Crystal record: Ba2Pt3Zn6 (P-62m)

The starting structure is a calculated one from the Alexandria database (agm005616861).

Method
Our DFT code relaxed the cell in r2SCAN, with our DFT code's soft PAW datasets, plane waves to 500 eV, Gaussian smearing of 0.1 eV. That geometry also served for the hybrid HSE06 (our DFT code). A copy was also relaxed with PBEsol (our DFT code) and the machine-learned potential PET-MAD-S 1.6.

Computing times, on virtual CPUs of a shared AMD EPYC server
Method | k-points | One run
r2SCAN (our DFT code) | 5×5×8 | 83 s on 1 CPU
r2SCAN (VASP) | 5×5×8 | not given
PBEsol (our DFT code) | 5×5×8 | 52 s on 1 CPU
r2SCAN+SOC (our DFT code) | 5×5×8 | 97 s on 2 CPUs
HSE06 (our DFT code) | 5×5×8 | 96 s on 8 CPUs
HISS (our DFT code) | 5×5×8 | 68 s on 8 CPUs
PET-MAD-S 1.6 | n/a | under 1 s on 1 CPU
One run is the wall time to compute the 11-atom cell from scratch, at fixed geometry with those k-points, plus any analysis of its bands, orbitals and charges, which differs between methods.

HSE06 tends to make a metal's bands too wide and its moments too large, so a GGA is often nearer to measurement. The density of states is a broadened average over interpolated bands, and can be 20% or more from the value at the Fermi level itself.

Structure
data_Ba2Pt3Zn6
_symmetry_space_group_name_H-M 'P-62m'
_symmetry_Int_Tables_number 189
_cell_length_a 7.883
_cell_length_b 7.883
_cell_length_c 4.284
_cell_angle_alpha 90
_cell_angle_beta 90
_cell_angle_gamma 120
loop_
_atom_site_label
_atom_site_fract_x
_atom_site_fract_y
_atom_site_fract_z
Zn1 0 0.8145 0
Zn2 0 0.2874 0.5
Ba1 0.3333 0.6667 0
Pt1 0 0.6337 0.5

Properties
Formation energy (eV/atom): r2SCAN gives −0.503, PBEsol gives −0.417, PET-MAD-S 1.6 gives −0.529
Volume per atom (Å³): r2SCAN gives 20.96, PBEsol gives 20.22, PET-MAD-S 1.6 gives 21.16
Bulk modulus (GPa): PBEsol gives 63, PET-MAD-S 1.6 gives 57
Density of states within 0.4 eV of E_F (states/eV per atom): r2SCAN gives 0.38, HSE06 gives 0.33, PBEsol gives 0.40
Shear modulus (GPa): PBEsol gives 23, PET-MAD-S 1.6 gives 22
Debye temperature from elasticity (K): PBEsol gives 190, PET-MAD-S 1.6 gives 189
Highest phonon at Γ (cm⁻¹): PBEsol gives 210, PET-MAD-S 1.6 gives 206

It has no band gap in r2SCAN. It has none in HSE06 or HISS either.

Stability
At 0 K, PBEsol finds no imaginary vibration at the zone centre.